Relaxed structures: Sn4S7Se

A uniaxial stress strained Sn4S7Se along [100]. Positive strain is tensile. Indices refer to the conventional cell of the ordered crystal (Pm). On the hexagonal axes of the simpler crystal in which S and Se aren't told apart, [100] is of the type <10-10>. The atoms and the rest of the lattice relaxed, so that the only stress is the imposed one.

Sn4S7Se (Pm), -3% uniaxial strain along [100], relaxed in PBE+D3(BJ) (VASP):
{"group": "Pm", "cell": {"a": 6.193, "b": 3.719, "c": 11.793, "beta": 90.02}, "sites": [["S", "1a", 0.0062, 0, 0.0029], ["S", "1a", 0.3371, 0, 0.2549], ["S", "1a", 0.6643, 0, 0.7492], ["S", "1a", 0.9946, 0, 0.4971], ["S", "1b", 0.1614, 0.5, 0.75], ["S", "1b", 0.4925, 0.5, 0.4978], ["S", "1b", 0.8368, 0.5, 0.2551], ["Se", "1b", 0.5073, 0.5, 0.9885], ["Sn", "1a", 0.3281, 0, 0.6243], ["Sn", "1a", 0.6728, 0, 0.129], ["Sn", "1b", 0.1704, 0.5, 0.1285], ["Sn", "1b", 0.8284, 0.5, 0.6226]]}

Sn4S7Se (Pm), -1.5% uniaxial strain along [100], relaxed in PBE+D3(BJ) (VASP):
{"group": "Pm", "cell": {"a": 6.289, "b": 3.702, "c": 11.746, "beta": 90.0}, "sites": [["S", "1a", 0.0016, 0, 0.0028], ["S", "1a", 0.3345, 0, 0.2547], ["S", "1a", 0.6668, 0, 0.7492], ["S", "1a", 0.9988, 0, 0.4972], ["S", "1b", 0.1641, 0.5, 0.7499], ["S", "1b", 0.4969, 0.5, 0.4979], ["S", "1b", 0.8345, 0.5, 0.2552], ["Se", "1b", 0.5029, 0.5, 0.9887], ["Sn", "1a", 0.3316, 0, 0.6243], ["Sn", "1a", 0.6696, 0, 0.1291], ["Sn", "1b", 0.1669, 0.5, 0.1284], ["Sn", "1b", 0.8319, 0.5, 0.6226]]}

Sn4S7Se (Pm), +1.5% uniaxial strain along [100], relaxed in PBE+D3(BJ) (VASP):
{"group": "Pm", "cell": {"a": 6.481, "b": 3.677, "c": 11.63, "beta": 90.02}, "sites": [["S", "1a", 0.003, 0, 0.5025], ["S", "1a", 0.3317, 0, 0.7458], ["S", "1a", 0.6695, 0, 0.2506], ["S", "1a", 0.9968, 0, 0.9975], ["S", "1b", 0.1671, 0.5, 0.25], ["S", "1b", 0.5013, 0.5, 0.5019], ["S", "1b", 0.8321, 0.5, 0.7448], ["Se", "1b", 0.4983, 0.5, 0.0115], ["Sn", "1a", 0.335, 0, 0.3756], ["Sn", "1a", 0.6667, 0, 0.8708], ["Sn", "1b", 0.1633, 0.5, 0.872], ["Sn", "1b", 0.8353, 0.5, 0.3769]]}

Sn4S7Se (Pm), +3% uniaxial strain along [100], relaxed in PBE+D3(BJ) (VASP):
{"group": "Pm", "cell": {"a": 6.576, "b": 3.667, "c": 11.564, "beta": 90.04}, "sites": [["S", "1a", 0.0049, 0, 0.5025], ["S", "1a", 0.3296, 0, 0.7458], ["S", "1a", 0.6714, 0, 0.2505], ["S", "1a", 0.9947, 0, 0.9976], ["S", "1b", 0.1691, 0.5, 0.25], ["S", "1b", 0.5033, 0.5, 0.502], ["S", "1b", 0.8302, 0.5, 0.7447], ["Se", "1b", 0.4961, 0.5, 0.0116], ["Sn", "1a", 0.3371, 0, 0.3756], ["Sn", "1a", 0.6649, 0, 0.8708], ["Sn", "1b", 0.1613, 0.5, 0.872], ["Sn", "1b", 0.8373, 0.5, 0.3769]]}

Sn4S7Se (Pm), +3% uniaxial strain along [100], other dimensions held, relaxed in PBE+D3(BJ) (VASP):
{"group": "Pm", "cell": {"a": 6.576, "b": 3.688, "c": 11.691, "beta": 90.01}, "sites": [["S", "1a", 0.0029, 0, 0.5012], ["S", "1a", 0.3314, 0, 0.747], ["S", "1a", 0.6699, 0, 0.2523], ["S", "1a", 0.9966, 0, 0.9957], ["S", "1b", 0.1679, 0.5, 0.2518], ["S", "1b", 0.5014, 0.5, 0.5007], ["S", "1b", 0.8316, 0.5, 0.746], ["Se", "1b", 0.4978, 0.5, 0.0098], ["Sn", "1a", 0.3353, 0, 0.3759], ["Sn", "1a", 0.6667, 0, 0.8708], ["Sn", "1b", 0.163, 0.5, 0.8716], ["Sn", "1b", 0.8355, 0.5, 0.3771]]}
